Trigonal Sn8S3Se4Te from first principles

This crystal was built from Ge8S3Se4Te (R3m; itself made from GeSe by substitution) by replacing Ge by Sn.

We optimised the atoms and lattice with plane-wave r2SCAN, keeping the symmetry. For comparison we relaxed it with PBEsol and the machine-learned potential PET-MAD-S 1.6.

Computing times, on virtual CPUs of a shared AMD EPYC server
Method | k-points | One run
r2SCAN | 7×7×7 | 2.5 min on 4 CPUs
PBEsol | 7×7×7 | 2.6 min on 2 CPUs
HSE06 | 4×4×4 | 81 s on 8 CPUs
PET-MAD-S 1.6 | n/a | under 1 s on 1 CPU
One run is the wall time to compute the 16-atom cell from scratch, at fixed geometry with those k-points, plus any analysis of its bands, orbitals and charges, which differs between methods.

Spin-orbit coupling is left out of the properties listed below, though the crystal holds Te. The formation energy's elemental references include the S8 molecule.

Trigonal, R3m (No. 160, hexagonal axes), with a = 4.213 Å, c = 85.617 Å
S 3a (0, 0, 0.3135), 3a (0, 0, 0.1897), 3a (0, 0, 0.4416)
Sn 3a (0, 0, 0.9960), 3a (0, 0, 0.6235), 3a (0, 0, 0.2478), 3a (0, 0, 0.8723), 3a (0, 0, 0.4997), 3a (0, 0, 0.1241), 3a (0, 0, 0.7517), 3a (0, 0, 0.3713)
Se 3a (0, 0, 0.9390), 3a (0, 0, 0.5633), 3a (0, 0, 0.8152), 3a (0, 0, 0.6869)
Te 3a (0, 0, 0.0643)

The polar vibrations of monochalcogenides of Ge, Sn or Pb are sensitive to the pseudopotential, the basis and, with a narrow gap or none, the k-mesh. Under one functional, two programs can differ on them by tens of cm⁻¹, and even on whether the cell is stable, so a difference between methods needn't come from the functional. At 0 K, r2SCAN finds no imaginary vibration at the zone centre.

Property | Method and value
Band gap (eV) | r2SCAN gives 0.28, PBEsol gives 0.00
Formation energy (eV/atom) | r2SCAN gives −0.388, PBEsol gives −0.431, PET-MAD-S 1.6 gives −0.396
Volume per atom (Å³) | r2SCAN gives 27.42, PBEsol gives 25.81, PET-MAD-S 1.6 gives 27.55
Bulk modulus (GPa) | PBEsol gives 56, PET-MAD-S 1.6 gives 29
Shear modulus (GPa) | PBEsol gives 31, PET-MAD-S 1.6 gives 16
Debye temperature from elasticity (K) | PBEsol gives 256, PET-MAD-S 1.6 gives 186

The r2SCAN gap is so narrow that the bands may be crossed or inverted.